Relaxed structures: MoSe2

A uniaxial stress strained a sheet of MoSe2 along a shortest lattice vector. Positive strain is tensile. The atoms and the rest of the lattice relaxed, so that the only stress is the imposed one.

A sheet of MoSe2, -0.5% uniaxial strain along a shortest lattice vector, relaxed in PBE (GPAW):
3
Lattice="3.3013 0 0 -1.6506 2.8766 0 0 0 16.3543" pbc="T T F"
Se 0 1.919 6.505
Mo 1.651 0.957 8.177
Se 0 1.919 9.849

A sheet of MoSe2, +0.5% uniaxial strain along a shortest lattice vector, relaxed in PBE (GPAW):
3
Lattice="3.3345 0 0 -1.6672 2.8701 0 0 0 16.3543" pbc="T T F"
Se 0 1.913 6.51
Mo 1.667 0.958 8.177
Se 0 1.913 9.845

A sheet of MoSe2, +1% uniaxial strain along a shortest lattice vector, relaxed in PBE (GPAW):
3
Lattice="3.351 0 0 -1.6755 2.8667 0 0 0 16.3543" pbc="T T F"
Se 0 1.91 6.512
Mo 1.676 0.959 8.177
Se 0 1.91 9.842

A sheet of MoSe2, +1% uniaxial strain along a shortest lattice vector, other dimensions held, relaxed in PBE (GPAW):
3
Lattice="3.351 0 0 -1.6755 2.8734 0 0 0 16.3543" pbc="T T F"
Se 0 1.914 6.513
Mo 1.676 0.96 8.177
Se 0 1.914 9.841
